Relaxed structures: Pr2O2Se

In Pr2O2Se, every Pr atom was replaced by La, Nd or Lu. Each began in the structure of Pr2O2Se, and the atoms and the lattice relaxed within its symmetry.

Lu2O2Se (P-3m1), held on the lattice of Pr2O2Se, relaxed in PBEsol (doubtful):
{"group": "P-3m1", "cell": {"a": 3.912, "c": 6.928}, "sites": [["Lu", "2d", "1/3", "2/3", 0.2984], ["O", "2d", "1/3", "2/3", 0.6215], ["Se", "1a", 0, 0, 0]]}
